Computed properties of CuAgP2N4 (P2221)

This crystal was built from CuPN2 (I-42d) by making a 2 + 2 superlattice of Cu and Ag (001) planes.

Structure relaxed by HSE06 in the program VASP. Relaxed separately: r2SCAN (VASP) and the machine-learned potential PET-OMat-S+D3(BJ).

Computing times, on virtual CPUs of a shared Intel Xeon server
Method | k-points | One run
HSE06 (VASP) | 3×3×2 | not given
r2SCAN (VASP) | 5×5×3 | not given
rSCAN (GPAW) | 5×5×3 | 8.8 min on 6 CPUs
TASK (GPAW) | 5×5×3 | 8.1 min on 2 CPUs
DD-RSH-CAM (VASP) | 3×3×2 | not given
PET-OMat-S+D3(BJ) | n/a | under 1 s on 1 CPU
One run is the wall time to compute the 16-atom cell from scratch, at fixed geometry with those k-points, plus any analysis of its bands, orbitals and charges, which differs between methods. One run of DD-RSH-CAM (VASP) leaves out the run for its permittivity. Semilocal runs correct the energies, forces and stresses of HSE06 (VASP) for a coarse k-mesh, and a single run's time leaves them out.

The formation energy's elemental references include orthorhombic P. The HSE06 k-mesh is coarse, which can put its gap about 0.05 eV off.

Property | HSE06 | r2SCAN | PET-OMat-S+D3(BJ)
Band gap (eV) | 3.48 | 1.99 | n/a
Formation energy (eV/atom) | −0.218 | −0.240 | −0.201
Volume per atom (Å³) | 10.32 | 10.33 | 10.27
Bulk modulus (GPa) | n/a | n/a | 191
Harmonic-mean electron mass (m_e) | 0.478 | 0.456 | n/a

In HSE06 the gap is indirect; the conduction edge is mainly N s and Ag s. In GPAW, PBEsol gives a formation energy of −0.145 eV/atom (while in VASP it gives −0.213 eV/atom). The hybrid DD-RSH-CAM in the program VASP disagrees on the band gap, giving 4.37 eV.

At 0 K, PET-OMat-S+D3(BJ) finds no imaginary vibration in a supercell of 64 atoms.

The crystal is orthorhombic, P2221 (No. 17), with a = 4.686 Å, b = 7.514 Å, c = 4.691 Å. Its sites are N 2b (0.872, 1/2, 0), 2a (0.648, 0, 0), 4e (0.245, 0.757, 0.112); P 2c (0, 0.628, 1/4), 2d (1/2, 0.122, 3/4); Ag 2d (1/2, 0.372, 1/4); Cu 2c (0, 0.120, 1/4). Cu has 4 N at 2.21 to 2.25 Å; Ag has 4 N at 2.29 to 2.31 Å; P has 4 N at 1.63 to 1.64 Å.